Relaxed structures: Zr2Co2Cu

In Zr2Co2Cu, every Co atom was replaced by Fe, Ni or Ir. Each began in the structure of Zr2Co2Cu, and the atoms and the lattice relaxed within its symmetry.

Zr2Co2Cu (C2/c), relaxed in PBEsol:
{"group": "C2/c", "cell": {"a": 8.85, "b": 4.88, "c": 7.217, "beta": 106.96}, "sites": [["Co", "8f", 0.1394, 0.354, 0.5098], ["Cu", "4e", 0, 0.3293, 0.75], ["Zr", "8f", 0.146, 0.1536, 0.1476]]}

Zr2Co2Cu (C2/c), relaxed in HSE06:
{"group": "C2/c", "cell": {"a": 8.922, "b": 4.846, "c": 7.506, "beta": 108.64}, "sites": [["Co", "8f", 0.146, 0.3407, 0.5155], ["Cu", "4e", 0, 0.3297, 0.75], ["Zr", "8f", 0.1415, 0.172, 0.1426]]}

Zr2Co2Cu (C2/c), relaxed in HISS:
{"group": "C2/c", "cell": {"a": 8.885, "b": 4.835, "c": 7.547, "beta": 108.68}, "sites": [["Co", "8f", 0.1473, 0.3398, 0.5148], ["Cu", "4e", 0, 0.3268, 0.75], ["Zr", "8f", 0.1407, 0.1787, 0.1416]]}

Zr2Fe2Cu (C2/c), relaxed in PBEsol:
{"group": "C2/c", "cell": {"a": 8.741, "b": 4.905, "c": 7.311, "beta": 106.43}, "sites": [["Cu", "4e", 0, 0.3305, 0.75], ["Fe", "8f", 0.1444, 0.3507, 0.5044], ["Zr", "8f", 0.1457, 0.1578, 0.1466]]}

Zr2Fe2Cu (C2/c), relaxed in HSE06:
{"group": "C2/c", "cell": {"a": 8.951, "b": 4.862, "c": 7.436, "beta": 107.88}, "sites": [["Cu", "4e", 0, 0.3184, 0.75], ["Fe", "8f", 0.1457, 0.3462, 0.5021], ["Zr", "8f", 0.1453, 0.1631, 0.146]]}

Zr2Fe2Cu (C2/c), relaxed in HISS:
{"group": "C2/c", "cell": {"a": 9.196, "b": 4.791, "c": 7.346, "beta": 106.99}, "sites": [["Cu", "4e", 0, 0.3073, 0.75], ["Fe", "8f", 0.145, 0.3424, 0.494], ["Zr", "8f", 0.1444, 0.163, 0.1449]]}

Zr2Ni2Cu (C2/c), relaxed in PBEsol:
{"group": "C2/c", "cell": {"a": 8.738, "b": 5.065, "c": 7.097, "beta": 106.86}, "sites": [["Cu", "4e", 0, 0.3156, 0.25], ["Ni", "8f", 0.1332, 0.3682, 0.001], ["Zr", "8f", 0.1522, 0.1353, 0.6475]]}

Zr2Ni2Cu (C2/c), relaxed in HSE06:
{"group": "C2/c", "cell": {"a": 8.807, "b": 5.115, "c": 7.244, "beta": 109.02}, "sites": [["Cu", "4e", 0, 0.313, 0.25], ["Ni", "8f", 0.1343, 0.3657, 0.006], ["Zr", "8f", 0.153, 0.1424, 0.6459]]}

Zr2Ni2Cu (C2/c), relaxed in HISS:
{"group": "C2/c", "cell": {"a": 8.777, "b": 5.124, "c": 7.246, "beta": 109.41}, "sites": [["Cu", "4e", 0, 0.3115, 0.25], ["Ni", "8f", 0.1341, 0.3657, 0.006], ["Zr", "8f", 0.1529, 0.1454, 0.6462]]}

Zr2Ir2Cu (C2/c), relaxed in PBEsol:
{"group": "C2/c", "cell": {"a": 9.375, "b": 5.439, "c": 6.863, "beta": 107.89}, "sites": [["Cu", "4e", 0, 0.2629, 0.25], ["Ir", "8f", 0.1212, 0.3772, 0.981], ["Zr", "8f", 0.1573, 0.1273, 0.6545]]}

Zr2Ir2Cu (C2/c), relaxed in HSE06 (doubtful: it relaxed to a cell whose proportions differ from the given one's by over 8%):
{"group": "C2/c", "cell": {"a": 9.751, "b": 5.103, "c": 7.433, "beta": 110.31}, "sites": [["Cu", "4e", 0, 0.2893, 0.75], ["Ir", "8f", 0.1275, 0.354, 0.5057], ["Zr", "8f", 0.1513, 0.1437, 0.1521]]}

Zr2Ir2Cu (C2/c), relaxed in HISS (doubtful: it relaxed to a cell whose proportions differ from the given one's by over 8%):
{"group": "C2/c", "cell": {"a": 9.823, "b": 5.098, "c": 7.355, "beta": 110.64}, "sites": [["Cu", "4e", 0, 0.2825, 0.75], ["Ir", "8f", 0.1262, 0.3552, 0.5025], ["Zr", "8f", 0.1522, 0.1437, 0.1532]]}

Zr2Ir2Cu (C2/c), held on the lattice of Zr2Co2Cu, relaxed in r2SCAN:
{"group": "C2/c", "cell": {"a": 8.92, "b": 4.9, "c": 7.317, "beta": 107.21}, "sites": [["Cu", "4e", 0, 0.272, 0.75], ["Ir", "8f", 0.1218, 0.3646, 0.4894], ["Zr", "8f", 0.1576, 0.1371, 0.1532]]}

Zr2Ir2Cu (C2/c), held on the lattice of Zr2Co2Cu, relaxed in PBEsol:
{"group": "C2/c", "cell": {"a": 8.85, "b": 4.88, "c": 7.217, "beta": 106.96}, "sites": [["Cu", "4e", 0, 0.2592, 0.75], ["Ir", "8f", 0.1186, 0.3646, 0.4808], ["Zr", "8f", 0.1618, 0.1355, 0.1525]]}

Zr2Ir2Cu (C2/c), held on the lattice of Zr2Co2Cu, relaxed in HSE06:
{"group": "C2/c", "cell": {"a": 8.922, "b": 4.846, "c": 7.504, "beta": 108.64}, "sites": [["Cu", "4e", 0, 0.2825, 0.75], ["Ir", "8f", 0.1228, 0.3554, 0.4983], ["Zr", "8f", 0.1559, 0.1389, 0.1533]]}

Zr2Ir2Cu (C2/c), held on the lattice of Zr2Co2Cu, relaxed in HISS:
{"group": "C2/c", "cell": {"a": 8.886, "b": 4.835, "c": 7.547, "beta": 108.68}, "sites": [["Cu", "4e", 0, 0.295, 0.75], ["Ir", "8f", 0.1277, 0.3556, 0.5092], ["Zr", "8f", 0.1529, 0.1405, 0.1521]]}
